Relaxed structures: Sn3Se4

In Sn3Se4, every Sn atom was replaced by Si or Pb. Each began in the structure of Sn3Se4, and the atoms and the lattice relaxed within its symmetry.

Sn3Se4 (C2/m), relaxed in HSE06:
{"group": "C2/m", "cell": {"a": 15.517, "b": 4.011, "c": 6.985, "beta": 116.15}, "sites": [["Se", "4i", 0.1266, 0.5, 0.9746], ["Se", "4i", 0.1269, 0, 0.4523], ["Sn", "2a", 0, 0, 0], ["Sn", "4i", 0.2368, 0.5, 0.7231]]}

Si3Se4 (C2/m), relaxed in HSE06:
{"group": "C2/m", "cell": {"a": 14.229, "b": 3.592, "c": 6.336, "beta": 116.23}, "sites": [["Se", "4i", 0.1262, 0.5, 0.9661], ["Se", "4i", 0.132, 0, 0.462], ["Si", "2a", 0, 0, 0], ["Si", "4i", 0.2449, 0.5, 0.7268]]}

Pb3Se4 (C2/m), relaxed in HSE06:
{"group": "C2/m", "cell": {"a": 15.538, "b": 4.161, "c": 7.276, "beta": 115.78}, "sites": [["Pb", "2a", 0, 0, 0], ["Pb", "4i", 0.2304, 0.5, 0.7124], ["Se", "4i", 0.1197, 0, 0.445], ["Se", "4i", 0.1335, 0.5, 0.9861]]}

Pb3Se4 (C2/m), held on the lattice of Sn3Se4, relaxed in HSE06:
{"group": "C2/m", "cell": {"a": 15.52, "b": 4.012, "c": 6.987, "beta": 116.2}, "sites": [["Pb", "2a", 0, 0, 0], ["Pb", "4i", 0.2379, 0.5, 0.7207], ["Se", "4i", 0.1176, 0, 0.4532], ["Se", "4i", 0.1281, 0.5, 0.9661]]}
